Relaxed structures: In3AlN2P2

In In3AlN2P2, a fraction x of the In atoms was replaced by Ga. Every composition used one cell of 16 atoms with 6 of these sites, and the atoms and the lattice relaxed.

In2GaAlN2P2 (P1), relaxed in r2SCAN (VASP):
16
Lattice="-6.8199 -1.8247 -0.0753 3.8329 -1.8144 5.6927 0.004 7.2834 0.0055" pbc="T T T"
In -3.692 -0.016 0.521
Ga -3.693 3.646 0.593
In -0.166 5.45 0.841
Ga -0.23 1.833 0.861
P -1.512 0.063 1.646
P -1.614 3.58 1.578
N -5.358 -0.001 1.884
N -5.096 3.653 1.945
In 1.756 0.033 3.234
In 1.754 3.622 3.2
Al -2.289 0.01 3.886
Al -2.316 3.63 3.854
N -3.089 1.809 4.204
N -3.071 -1.808 4.351
P -0.176 0.117 4.825
P -0.186 3.53 4.793

In2GaAlN2P2 (P1), relaxed in PBEsol (VASP) (doubtful: it relaxed to a cell whose proportions differ from the given one's by over 8%):
16
Lattice="-6.8012 -1.821 -0.0688 3.8176 -1.8121 5.6634 0.0034 7.271 0.0048" pbc="T T T"
In -3.666 -0.018 0.518
Ga -3.677 3.643 0.605
Ga -0.213 1.829 0.844
In -0.158 5.44 0.834
P -1.491 0.066 1.643
P -1.594 3.569 1.574
N -5.335 -0.001 1.876
N -5.078 3.648 1.949
In 1.74 0.037 3.218
In 1.737 3.612 3.184
Al -2.337 3.627 3.838
Al -2.307 0.007 3.873
N -3.095 1.805 4.182
N -3.078 -1.805 4.333
P -0.188 0.122 4.805
P -0.2 3.517 4.769

InGa2AlN2P2 (P1), relaxed in r2SCAN (VASP):
16
Lattice="-6.6594 -1.7824 -0.0713 3.7405 -1.7717 5.5556 0.0038 7.1152 0.0064" pbc="T T T"
In -3.598 3.539 0.511
Ga -3.597 0.012 0.563
In -0.073 1.761 0.828
Ga -0.173 5.35 0.902
P -1.544 -0.048 1.517
P -1.435 3.603 1.591
N -5.149 3.561 2.02
N -4.907 0.011 2.057
Ga 1.728 -0.021 3.158
Ga 1.731 3.59 3.197
Al -2.365 0 3.707
Al -2.314 3.557 3.752
N -3.147 -1.796 4.032
N -3.125 1.794 4.176
P -0.184 -0.101 4.583
P -0.16 3.67 4.632

InGa2AlN2P2 (P1), relaxed in PBEsol (VASP) (doubtful: it relaxed to a cell whose proportions differ from the given one's by over 8%):
16
Lattice="-6.6598 -1.7707 -0.0591 3.7317 -1.7636 5.531 0.0016 7.0767 0.0061" pbc="T T T"
In -3.59 3.519 0.509
Ga -3.588 0.019 0.583
In -0.058 1.75 0.822
Ga -0.162 5.32 0.882
P -1.534 -0.049 1.529
P -1.434 3.581 1.597
N -5.146 3.542 2.013
N -4.899 0.016 2.066
Ga 1.719 -0.023 3.135
Ga 1.721 3.575 3.179
Al -2.397 0.001 3.708
Al -2.341 3.536 3.753
N -3.171 -1.788 4.026
N -3.149 1.785 4.184
P -0.198 -0.111 4.551
P -0.172 3.663 4.605

InGa5Al2N4P4 (P1), relaxed in PBEsol (VASP) (doubtful: it relaxed to a cell whose proportions differ from the given one's by over 8%):
16
Lattice="-6.5913 -1.7633 -0.0219 3.6639 -1.7591 5.4127 0.0001 7.053 0.0052" pbc="T T T"
Ga -3.582 0.013 0.591
In -3.503 3.512 0.554
Ga -0.129 1.735 0.814
Ga -0.168 5.314 0.85
P -1.483 0.016 1.48
P -1.317 3.506 1.569
N -5.001 -0.006 1.954
N -5.088 3.541 2.013
Ga 1.665 -0.011 3.075
Ga 1.652 3.548 3.079
Al -2.364 0.006 3.68
Al -2.343 3.527 3.708
N -3.15 -1.766 4.078
N -3.148 1.772 4.093
P -0.199 -0.094 4.489
P -0.183 3.63 4.532

Ga3AlN2P2 (P1), relaxed in r2SCAN (VASP):
16
Lattice="-6.5149 -1.7517 -0.0342 3.6332 -1.7523 5.3757 -0.0001 7.0072 -0.0006" pbc="T T T"
Ga -3.542 0.001 0.559
Ga -3.542 3.504 0.559
Ga -0.172 1.751 0.817
Ga -0.172 5.255 0.817
P -1.455 -0.001 1.469
P -1.455 3.503 1.469
N -4.963 0 1.918
N -4.963 3.504 1.918
Ga 1.663 0 3.051
Ga 1.663 3.504 3.051
Al -2.276 -0.001 3.657
Al -2.276 3.503 3.656
N -3.075 -1.752 4.047
N -3.075 1.751 4.047
P -0.143 0 4.548
P -0.143 3.504 4.547

Ga3AlN2P2 (P1), relaxed in PBEsol (VASP) (doubtful: it relaxed to a cell whose proportions differ from the given one's by over 8%):
16
Lattice="-6.5084 -1.7499 -0.0231 3.6204 -1.7499 5.3471 0 6.9997 0.0001" pbc="T T T"
Ga -3.532 0 0.57
Ga -3.532 3.5 0.57
Ga -0.16 1.75 0.806
Ga -0.16 5.25 0.806
P -1.441 0 1.469
P -1.441 3.5 1.469
N -4.955 0 1.921
N -4.955 3.5 1.921
Ga 1.649 0 3.033
Ga 1.649 3.5 3.033
Al -2.297 0 3.647
Al -2.297 3.5 3.647
N -3.092 -1.75 4.035
N -3.092 1.75 4.035
P -0.157 0 4.528
P -0.157 3.5 4.528
